Relaxed structures: SiGe

In strained SiGe, one Ge atom in 16 was replaced by C, P or Bi. All runs used one cell of 32 atoms, in which the atoms and the lattice normal to the strained plane relaxed.

SiGe (Imm2), under -1.2% of biaxial strain in the (110) plane, relaxed in PBE (GPAW):
{"group": "Imm2", "cell": {"a": 3.921, "b": 3.991, "c": 5.545}, "sites": [["Ge", "2b", 0, 0.5, 0.7512], ["Si", "2a", 0, 0, 0.9988]]}

C substituting for Ge in SiGe (Imm2), under -1.2% of biaxial strain in the (110) plane, 1 in 16, relaxed in PBE (GPAW):
{"group": "Fmm2", "cell": {"a": 15.623, "b": 15.684, "c": 11.09}, "sites": [["C", "4a", 0, 0, 0], ["Ge", "4a", 0, 0, 0.4999], ["Ge", "8b", 0.25, 0.25, 0.4999], ["Ge", "8c", 0, 0.2435, 0.0006], ["Ge", "8d", 0.2436, 0, 0.999], ["Ge", "16e", 0.1214, 0.1221, 0.2434], ["Ge", "16e", 0.1221, 0.1214, 0.7564], ["Si", "8c", 0, 0.1052, 0.8949], ["Si", "8c", 0, 0.1284, 0.3752], ["Si", "8d", 0.1052, 0, 0.1053], ["Si", "8d", 0.1284, 0, 0.6251], ["Si", "16e", 0.1233, 0.2483, 0.6285], ["Si", "16e", 0.2482, 0.1234, 0.3718]]}

P substituting for Ge in SiGe (Imm2), under -1.2% of biaxial strain in the (110) plane, 1 in 16, relaxed in PBE (GPAW):
{"group": "Fmm2", "cell": {"a": 15.684, "b": 15.949, "c": 11.09}, "sites": [["Ge", "4a", 0, 0, 0.2491], ["Ge", "8b", 0.25, 0.25, 0.2493], ["Ge", "8c", 0, 0.2493, 0.7508], ["Ge", "8d", 0.2487, 0, 0.7477], ["Ge", "16e", 0.1234, 0.1253, 0.998], ["Ge", "16e", 0.1251, 0.1236, 0.5007], ["P", "4a", 0, 0, 0.7488], ["Si", "8c", 0, 0.1226, 0.6291], ["Si", "8c", 0, 0.1257, 0.1263], ["Si", "8d", 0.1218, 0, 0.8727], ["Si", "8d", 0.1259, 0, 0.3753], ["Si", "16e", 0.1247, 0.2492, 0.3766], ["Si", "16e", 0.2492, 0.1247, 0.1246]]}

Bi substituting for Ge in SiGe (Imm2), under -1.2% of biaxial strain in the (110) plane, 1 in 16, relaxed in PBE (GPAW):
{"group": "Fmm2", "cell": {"a": 15.684, "b": 16.23, "c": 11.09}, "sites": [["Bi", "4a", 0, 0, 0.7466], ["Ge", "4a", 0, 0, 0.2486], ["Ge", "8b", 0.25, 0.25, 0.2481], ["Ge", "8c", 0, 0.2463, 0.2505], ["Ge", "8d", 0.2473, 0, 0.248], ["Ge", "16e", 0.1258, 0.1269, 0.0015], ["Ge", "16e", 0.1272, 0.1259, 0.4958], ["Si", "8c", 0, 0.1234, 0.1265], ["Si", "8c", 0, 0.1377, 0.6145], ["Si", "8d", 0.1236, 0, 0.3764], ["Si", "8d", 0.1361, 0, 0.8882], ["Si", "16e", 0.1261, 0.2496, 0.8751], ["Si", "16e", 0.2496, 0.1256, 0.6278]]}
